Relaxed structures: La3ZnIn2

Films of La3ZnIn2 were cut with (110) or (101) faces. Each has the bulk's composition, and bare surfaces. Indices refer to the conventional cell of the ordered crystal (P4/mmm). On the cubic axes of the simpler crystal in which Zn and In aren't told apart, (110) is of the type {110} and (101) is of the type {310}. The in-plane lattice was held at the bulk's, and all atoms relaxed.

La3ZnIn2 (P4/mmm), relaxed in WC (SIESTA):
{"group": "P4/mmm", "cell": {"a": 3.782, "c": 11.858}, "sites": [["In", "2h", 0.5, 0.5, 0.1779], ["La", "1a", 0, 0, 0], ["La", "2g", 0, 0, 0.3525], ["Zn", "1d", 0.5, 0.5, 0.5]]}

The (110) surface of La3ZnIn2 (P4/mmm), 10.6 Å film, relaxed in r2SCAN (our DFT code):
24
Lattice="12.0232 0 0 0 5.4223 0 0 0 20.9808" pbc="T T F"
La 0 2.711 6.28
La 4.203 2.711 6.311
La 7.82 2.711 6.311
In 2.105 0 6.644
In 9.918 0 6.644
Zn 6.012 0 6.687
In 2.136 2.711 8.861
Zn 6.012 2.711 8.853
In 9.887 2.711 8.861
La 0 0 9.394
La 4.206 0 9.364
La 7.817 0 9.364
La 0 2.711 11.587
La 4.206 2.711 11.617
La 7.817 2.711 11.617
In 2.136 0 12.119
Zn 6.012 0 12.127
In 9.887 0 12.119
In 2.105 2.711 14.337
Zn 6.012 2.711 14.294
In 9.918 2.711 14.337
La 0 0 14.7
La 4.203 0 14.67
La 7.82 0 14.67

The (110) surface of La3ZnIn2 (P4/mmm), 10.6 Å film, relaxed in PBEsol (our DFT code):
24
Lattice="11.9025 0 0 0 5.3095 0 0 0 20.9808" pbc="T T F"
La 0 2.655 6.371
La 4.169 2.655 6.364
La 7.734 2.655 6.364
In 2.09 0 6.74
In 9.813 0 6.74
Zn 5.951 0 6.765
In 2.126 2.655 8.887
Zn 5.951 2.655 8.857
In 9.776 2.655 8.887
La 0 0 9.427
La 4.181 0 9.398
La 7.722 0 9.398
La 0 2.655 11.553
La 4.181 2.655 11.583
La 7.722 2.655 11.583
In 2.126 0 12.094
Zn 5.951 0 12.124
In 9.776 0 12.094
In 2.09 2.655 14.241
Zn 5.951 2.655 14.216
In 9.813 2.655 14.241
La 0 0 14.61
La 4.169 0 14.617
La 7.734 0 14.617

The (110) surface of La3ZnIn2 (P4/mmm), 10.6 Å film, relaxed in WC (SIESTA):
24
Lattice="11.859 0 0 0 5.3482 0 0 0 20.9808" pbc="T T F"
La 0 2.674 6.371
La 4.154 2.674 6.366
La 7.705 2.674 6.366
In 2.094 0 6.665
Zn 5.93 0 6.741
In 9.765 0 6.665
In 2.116 2.674 8.907
Zn 5.93 2.674 8.878
In 9.743 2.674 8.907
La 0 0 9.368
La 4.169 0 9.364
La 7.69 0 9.364
La 0 2.674 11.613
La 4.169 2.674 11.617
La 7.69 2.674 11.617
In 2.116 0 12.073
Zn 5.93 0 12.102
In 9.743 0 12.073
Zn 5.93 2.674 14.239
In 2.094 2.674 14.316
In 9.765 2.674 14.316
La 0 0 14.61
La 4.154 0 14.615
La 7.705 0 14.615

The (101) surface of La3ZnIn2 (P4/mmm), 10.8 Å film, relaxed in r2SCAN (our DFT code):
18
Lattice="12.6198 0 0 0 3.8342 0 0 0 22.6969" pbc="T T F"
In 0.996 1.917 6.51
La 6.741 0 6.997
La 11.037 0 7.122
La 2.808 0 8.788
Zn 5.274 1.917 8.779
In 8.737 1.917 8.811
In 12.517 1.917 9.446
La 6.622 0 10.843
La 10.312 0 11.348
Zn 4.002 1.917 11.348
La 1.381 0 11.854
In 8.106 1.917 13.251
La 5.195 0 13.909
Zn 2.729 1.917 13.917
In 11.887 1.917 13.886
La 9.586 0 15.574
La 1.262 0 15.7
In 7.007 1.917 16.187

The (101) surface of La3ZnIn2 (P4/mmm), 10.8 Å film, relaxed in PBEsol (our DFT code):
18
Lattice="12.4805 0 0 0 3.7544 0 0 0 22.6969" pbc="T T F"
In 1.058 1.877 6.549
La 10.928 0 7.039
La 6.759 0 7.145
La 2.727 0 8.886
Zn 5.183 1.877 8.871
In 8.791 1.877 8.866
In 12.309 1.877 9.415
La 6.646 0 10.856
La 10.198 0 11.348
Zn 3.958 1.877 11.348
La 1.27 0 11.841
In 8.086 1.877 13.282
La 5.188 0 13.811
Zn 2.732 1.877 13.826
In 11.604 1.877 13.831
La 1.156 0 15.552
La 9.468 0 15.658
In 6.857 1.877 16.148

The (101) surface of La3ZnIn2 (P4/mmm), 10.8 Å film, relaxed in WC (SIESTA):
18
Lattice="12.4475 0 0 0 3.7817 0 0 0 22.6969" pbc="T T F"
In 1.037 1.891 6.529
La 6.663 0 7.059
La 10.868 0 7.138
La 2.764 0 8.813
Zn 5.191 1.891 8.862
In 8.644 1.891 8.857
In 12.336 1.891 9.452
La 6.545 0 10.846
La 10.171 0 11.348
Zn 3.947 1.891 11.348
La 1.349 0 11.851
In 8.006 1.891 13.244
Zn 2.703 1.891 13.834
In 11.698 1.891 13.84
La 5.131 0 13.884
La 1.231 0 15.638
La 9.474 0 15.559
In 6.857 1.891 16.168
